Monoclinic Ti3Zr2C2N3 from first principles

The starting structure is that of TiN (Fm-3m), with 2/5 of the N replaced by C and 2/5 of the Ti replaced by Zr in one ordered arrangement.

Structure relaxed by r2SCAN in the program VASP. Relaxed separately: PBEsol (VASP) and the machine-learned potential MACE-MPA-0.

Computing times, on virtual CPUs of a shared AMD EPYC server
Method | k-points | One run
r2SCAN (VASP) | 10×10×10 | 4.3 min on 12 CPUs
PBEsol (VASP) | 10×10×10 | 4.3 min on 4 CPUs
TM (VASP) | 10×10×10 | 6.9 min on 6 CPUs
TASK (VASP) | 10×10×10 | 20 min on 8 CPUs
MACE-MPA-0 | n/a | under 1 s on 1 CPU
One run is the wall time to compute the 10-atom cell from scratch, at fixed geometry with those k-points, plus any analysis of its bands, orbitals and charges, which differs between methods.

The formation energy's elemental references include diamond-cubic C. The density of states is a broadened average over interpolated bands, and can be 20% or more from the value at the Fermi level itself.

The crystal is monoclinic (C2/m). Its primitive cell in JSON:
{"lattice_angstrom": [[0.0, -3.1423, 0.0], [-5.2168, 1.5712, 0.0145], [-1.4041, 1.5712, -6.6568]], "species": ["C", "C", "N", "N", "N", "Ti", "Ti", "Ti", "Zr", "Zr"], "fractional": [[0.1954, 0.5871, 0.8037], [0.8046, 0.4129, 0.1963], [0.4084, 0.2151, 0.6018], [0.5916, 0.7849, 0.3982], [0.0, 0.0, 0.0], [0.3949, 0.688, 0.1017], [0.6051, 0.312, 0.8983], [0.0, 0.5, 0.5], [0.8027, 0.8986, 0.7067], [0.1973, 0.1014, 0.2933]]}

At 0 K, MACE-MPA-0 finds no imaginary vibration in a supercell of 80 atoms.

Property | Method and value
Formation energy (eV/atom) | r2SCAN gives −1.605, PBEsol gives −1.529, MACE-MPA-0 gives −1.397
Volume per atom (Å³) | r2SCAN gives 10.92, PBEsol gives 10.66, MACE-MPA-0 gives 10.97
Bulk modulus (GPa) | MACE-MPA-0 gives 244
Density of states at E_F (states/eV per atom) | r2SCAN gives 0.32, PBEsol gives 0.32

It has no band gap in r2SCAN.